Crystal record: RbTeO4F (P-1)

RbTeO4F was modelled from RbSO4F (P-1) by replacing S by Te.

The geometry is from PBEsol (VASP, 520 eV cutoff) under symmetry constraints. Single-point runs followed with the hybrid HSE06 (VASP) and r2SCAN (VASP).

Computing times, on virtual CPUs of a shared Intel Xeon server
Method | k-points | One run
PBEsol (VASP) | 5×5×4 | 4.2 min on 4 CPUs
r2SCAN (VASP) | 5×5×4 | 10 min on 4 CPUs
TASK (VASP) | 5×5×4 | 9.3 min on 4 CPUs
HSE06 (VASP) | 3×3×2 | 3.6 min on 16 CPUs
HSE06+BSE (VASP) | 4×4×3 | 25 min on 16 CPUs
One run is the wall time to compute the 14-atom cell from scratch, at fixed geometry with those k-points, plus any analysis of its bands, orbitals and charges, which differs between methods. The time of a method with +BSE in its name includes its semilocal bands and screening, but not the run whose gap it borrows.

An atom moved by 1.1 Å as the cell relaxed, so its bonds may not be those that it was built with. The cell's proportions changed by 51% as it relaxed. Spin-orbit coupling is left out of the properties listed below, though the crystal holds Te.

The crystal is triclinic (P-1). Its primitive cell in fractional coordinates:
a, b, c = 6.471, 5.875, 8.275 Å; α, β, γ = 120.44°, 102.75°, 83.48°
O 0.1507 0.2149 0.9539
O 0.8493 0.7851 0.0461
O 0.1854 0.4511 0.6932
O 0.8146 0.5489 0.3068
O 0.3829 0.6876 0.0896
O 0.6171 0.3124 0.9104
O 0.3881 0.9638 0.6472
O 0.6119 0.0362 0.3528
F 0.1907 0.8348 0.521
F 0.8093 0.1652 0.479
Te 0.3084 0.3298 0.8539
Te 0.6916 0.6702 0.1461
Rb 0.1596 0.1971 0.2911
Rb 0.8404 0.8029 0.7089

Property | Method and value
Band gap (eV) | PBEsol gives 2.39, HSE06 gives 4.41, r2SCAN gives 3.04
Formation energy (eV/atom) | PBEsol gives −0.994
Volume per atom (Å³) | PBEsol gives 18.89
Harmonic-mean electron mass (m_e) | PBEsol gives 1.413, r2SCAN gives 1.457

In PBEsol the gap is nearly direct; the valence edge is mainly O p. The hybrid M08-SO in the program VASP has no result, as it failed a test of convergence. The machine-learned potential SevenNet-l3i5 has no result, as it relaxes the crystal to another structure. Excitons were added by the Bethe-Salpeter equation (HSE06+BSE, in VASP), on r2SCAN bands moved rigidly to the gap of HSE06. In tests, such excitons' binding energies lay 10 to 90% above those of published calculations. The ions are held still. In a polar crystal their screening weakens the real binding, at times severalfold if it is well under 1 eV. HSE06's gap is often 1 to 3 eV too narrow in a wide-gap crystal, and about 1 eV in a thin film, which puts the excitons too low by as much, and an index up to 15% too high. In HSE06+BSE, the lowest direct exciton's binding energy is 4.07 eV and the lowest bright exciton's energy is 2.41 eV. The binding energy counts from the smallest direct gap, and that exciton is dark or weak.